Relaxed structures from a DFT study of interstitial Na in YOF (R-3m)

They can include metastable forms and reference structures, such as a clean host or a free molecule. Learned potentials proposed many of the starting structures, and made any amorphous part.

A periodic cell (F22NaO22Y22, net moment 1 μB), relaxed in DD-RSH-CAM:
67
Lattice="7.5924 -6.5752 0 -7.5924 -2.1917 6.2998 -1.8981 -7.6711 -6.2998" pbc="T T T"
F 0.006 -8.813 -5.623
Y 3.824 -13.137 -4.567
Y -1.966 -9.836 -4.492
Y 1.968 -9.84 -4.489
O 0.008 -10.952 -4.03
O 3.812 -10.958 -3.999
O -1.889 -7.672 -3.995
O 1.911 -7.673 -4.005
O -5.613 -9.902 -2.286
O -1.9 -9.86 -2.283
O 1.921 -9.857 -2.284
O 5.698 -9.879 -2.322
O -3.778 -6.574 -2.289
O 0.007 -6.589 -2.316
O 0.015 -13.09 -2.25
Y -5.706 -7.708 -1.766
Y 5.685 -7.7 -1.754
Y -0.05 -4.422 -1.832
Y -3.784 -10.994 -1.735
Y 3.806 -10.979 -1.726
Y 0.008 -10.946 -1.741
Y -1.904 -7.672 -1.726
Y 1.909 -7.658 -1.743
F -5.719 -12.091 -0.684
F -1.907 -12.062 -0.69
F 1.921 -12.055 -0.687
F -3.784 -8.777 -0.683
F 0.015 -8.76 -0.699
F 3.809 -8.768 -0.693
F -1.868 -5.476 -0.705
F 1.911 -5.45 -0.698
F 0.045 -2.231 -0.694
F -7.589 -8.791 -0.649
Na 1.908 -3.296 -0.01
F 1.914 -7.663 0.628
F -1.891 -14.261 0.672
F -3.807 -10.978 0.684
F -0.004 -10.974 0.666
F -5.69 -7.694 0.678
F -1.89 -7.677 0.662
F 5.726 -7.684 0.673
F -3.769 -4.393 0.669
F 0.045 -4.364 0.664
F 3.77 -4.362 0.673
Y -1.888 -12.05 1.705
Y -7.584 -8.795 1.723
Y -3.77 -8.782 1.705
Y 0.032 -8.746 1.745
Y -5.682 -5.507 1.72
Y -1.891 -5.461 1.714
Y 3.767 -8.743 1.756
Y 1.912 -5.641 1.852
O 1.902 -9.939 2.229
O -1.897 -9.88 2.268
O -7.595 -6.597 2.264
O -3.775 -6.594 2.262
O -0.062 -6.553 2.266
O 3.89 -6.551 2.275
O -1.896 -3.291 2.296
O -3.786 -8.782 3.975
O -0.074 -8.808 4.004
O -5.682 -5.502 4.009
O -1.881 -5.492 3.982
Y -5.689 -3.143 4.428
Y -3.709 -6.619 4.471
Y 0.049 -6.616 4.523
F -1.91 -7.673 5.605
